Relaxed structures: TaPtAl

In TaPtAl, a fraction x of the Ta atoms was replaced by V. Every composition used one cell of 12 atoms with 4 of these sites, and the atoms and the lattice relaxed.

TaPtAl (F-43m), relaxed in optB88-vdW (VASP):
{"group": "F-43m", "cell": {"a": 6.064}, "sites": [["Al", "4b", 0, 0, 0.5], ["Pt", "4d", 0.25, 0.25, 0.75], ["Ta", "4a", 0, 0, 0]]}

TaPtAl (F-43m), relaxed in BEEF-vdW (VASP):
{"group": "F-43m", "cell": {"a": 6.075}, "sites": [["Al", "4b", 0, 0, 0.5], ["Pt", "4d", 0.25, 0.25, 0.75], ["Ta", "4a", 0, 0, 0]]}

TaPtAl (F-43m), relaxed in HISS (our DFT code):
{"group": "F-43m", "cell": {"a": 6.008}, "sites": [["Al", "4b", 0, 0, 0.5], ["Pt", "4d", 0.25, 0.25, 0.75], ["Ta", "4a", 0, 0, 0]]}

Ta3VPt4Al4 (P-43m), relaxed in PBEsol (our DFT code):
{"group": "P-43m", "cell": {"a": 5.971}, "sites": [["Al", "1b", 0.5, 0.5, 0.5], ["Al", "3d", 0, 0, 0.5], ["Pt", "4e", 0.2472, 0.2472, 0.7528], ["Ta", "3c", 0, 0.5, 0.5], ["V", "1a", 0, 0, 0]]}

Ta3VPt4Al4 (P-43m), relaxed in r2SCAN (our DFT code):
{"group": "P-43m", "cell": {"a": 5.994}, "sites": [["Al", "1b", 0.5, 0.5, 0.5], ["Al", "3d", 0, 0, 0.5], ["Pt", "4e", 0.2473, 0.2473, 0.7527], ["Ta", "3c", 0, 0.5, 0.5], ["V", "1a", 0, 0, 0]]}

Ta3VPt4Al4 (P-43m), relaxed in BEEF-vdW (VASP):
{"group": "P-43m", "cell": {"a": 6.037}, "sites": [["Al", "1b", 0.5, 0.5, 0.5], ["Al", "3d", 0, 0, 0.5], ["Pt", "4e", 0.2473, 0.2473, 0.7527], ["Ta", "3c", 0, 0.5, 0.5], ["V", "1a", 0, 0, 0]]}

Ta3VPt4Al4 (P-43m), relaxed in HISS (our DFT code):
{"group": "P-43m", "cell": {"a": 5.963}, "sites": [["Al", "1b", 0.5, 0.5, 0.5], ["Al", "3d", 0, 0, 0.5], ["Pt", "4e", 0.2463, 0.2463, 0.7537], ["Ta", "3c", 0, 0.5, 0.5], ["V", "1a", 0, 0, 0]]}

TaVPt2Al2 (P-4m2), relaxed in HSE06 (our DFT code):
{"group": "P-4m2", "cell": {"a": 4.198, "c": 5.925}, "sites": [["Al", "1b", 0.5, 0.5, 0], ["Al", "1d", 0, 0, 0.5], ["Pt", "2g", 0, 0.5, 0.2432], ["Ta", "1c", 0.5, 0.5, 0.5], ["V", "1a", 0, 0, 0]]}

TaVPt2Al2 (P-4m2), relaxed in PBEsol (our DFT code):
{"group": "P-4m2", "cell": {"a": 4.193, "c": 5.921}, "sites": [["Al", "1b", 0.5, 0.5, 0], ["Al", "1d", 0, 0, 0.5], ["Pt", "2g", 0, 0.5, 0.2442], ["Ta", "1c", 0.5, 0.5, 0.5], ["V", "1a", 0, 0, 0]]}

TaVPt2Al2 (P-4m2), relaxed in optB88-vdW (VASP):
{"group": "P-4m2", "cell": {"a": 4.231, "c": 5.974}, "sites": [["Al", "1b", 0.5, 0.5, 0], ["Al", "1d", 0, 0, 0.5], ["Pt", "2g", 0, 0.5, 0.2443], ["Ta", "1c", 0.5, 0.5, 0.5], ["V", "1a", 0, 0, 0]]}

TaVPt2Al2 (P-4m2), relaxed in BEEF-vdW (VASP):
{"group": "P-4m2", "cell": {"a": 4.241, "c": 5.988}, "sites": [["Al", "1b", 0.5, 0.5, 0], ["Al", "1d", 0, 0, 0.5], ["Pt", "2g", 0, 0.5, 0.2444], ["Ta", "1c", 0.5, 0.5, 0.5], ["V", "1a", 0, 0, 0]]}

TaVPt2Al2 (P-4m2), relaxed in r2SCAN+SOC (our DFT code):
{"group": "P-4m2", "cell": {"a": 4.206, "c": 5.939}, "sites": [["Al", "1b", 0.5, 0.5, 0], ["Al", "1d", 0, 0, 0.5], ["Pt", "2g", 0, 0.5, 0.2443], ["Ta", "1c", 0.5, 0.5, 0.5], ["V", "1a", 0, 0, 0]]}

TaVPt2Al2 (P-4m2), relaxed in HISS (our DFT code):
{"group": "P-4m2", "cell": {"a": 4.19, "c": 5.904}, "sites": [["Al", "1b", 0.5, 0.5, 0], ["Al", "1d", 0, 0, 0.5], ["Pt", "2g", 0, 0.5, 0.2427], ["Ta", "1c", 0.5, 0.5, 0.5], ["V", "1a", 0, 0, 0]]}

TaV3Pt4Al4 (P-43m), relaxed in PBEsol (our DFT code):
{"group": "P-43m", "cell": {"a": 5.88}, "sites": [["Al", "1b", 0.5, 0.5, 0.5], ["Al", "3d", 0, 0, 0.5], ["Pt", "4e", 0.253, 0.253, 0.747], ["Ta", "1a", 0, 0, 0], ["V", "3c", 0, 0.5, 0.5]]}

TaV3Pt4Al4 (P-43m), relaxed in r2SCAN (our DFT code):
{"group": "P-43m", "cell": {"a": 5.904}, "sites": [["Al", "1b", 0.5, 0.5, 0.5], ["Al", "3d", 0, 0, 0.5], ["Pt", "4e", 0.2529, 0.2529, 0.7471], ["Ta", "1a", 0, 0, 0], ["V", "3c", 0, 0.5, 0.5]]}

TaV3Pt4Al4 (P-43m), relaxed in BEEF-vdW (VASP):
{"group": "P-43m", "cell": {"a": 5.95}, "sites": [["Al", "1b", 0.5, 0.5, 0.5], ["Al", "3d", 0, 0, 0.5], ["Pt", "4e", 0.2529, 0.2529, 0.7471], ["Ta", "1a", 0, 0, 0], ["V", "3c", 0, 0.5, 0.5]]}

TaV3Pt4Al4 (P-43m), relaxed in HISS (our DFT code):
{"group": "P-43m", "cell": {"a": 5.871}, "sites": [["Al", "1b", 0.5, 0.5, 0.5], ["Al", "3d", 0, 0, 0.5], ["Pt", "4e", 0.2537, 0.2537, 0.7463], ["Ta", "1a", 0, 0, 0], ["V", "3c", 0, 0.5, 0.5]]}

VPtAl (F-43m), relaxed in HSE06 (our DFT code):
{"group": "F-43m", "cell": {"a": 5.833}, "sites": [["Al", "4b", 0, 0, 0.5], ["Pt", "4d", 0.25, 0.25, 0.75], ["V", "4a", 0, 0, 0]]}

VPtAl (F-43m), relaxed in optB88-vdW (VASP):
{"group": "F-43m", "cell": {"a": 5.884}, "sites": [["Al", "4b", 0, 0, 0.5], ["Pt", "4d", 0.25, 0.25, 0.75], ["V", "4a", 0, 0, 0]]}

VPtAl (F-43m), relaxed in BEEF-vdW (VASP):
{"group": "F-43m", "cell": {"a": 5.902}, "sites": [["Al", "4b", 0, 0, 0.5], ["Pt", "4d", 0.25, 0.25, 0.75], ["V", "4a", 0, 0, 0]]}

VPtAl (F-43m), relaxed in r2SCAN+SOC (our DFT code):
{"group": "F-43m", "cell": {"a": 5.848}, "sites": [["Al", "4b", 0, 0, 0.5], ["Pt", "4d", 0.25, 0.25, 0.75], ["V", "4a", 0, 0, 0]]}

VPtAl (F-43m), relaxed in HISS (our DFT code):
{"group": "F-43m", "cell": {"a": 5.822}, "sites": [["Al", "4b", 0, 0, 0.5], ["Pt", "4d", 0.25, 0.25, 0.75], ["V", "4a", 0, 0, 0]]}
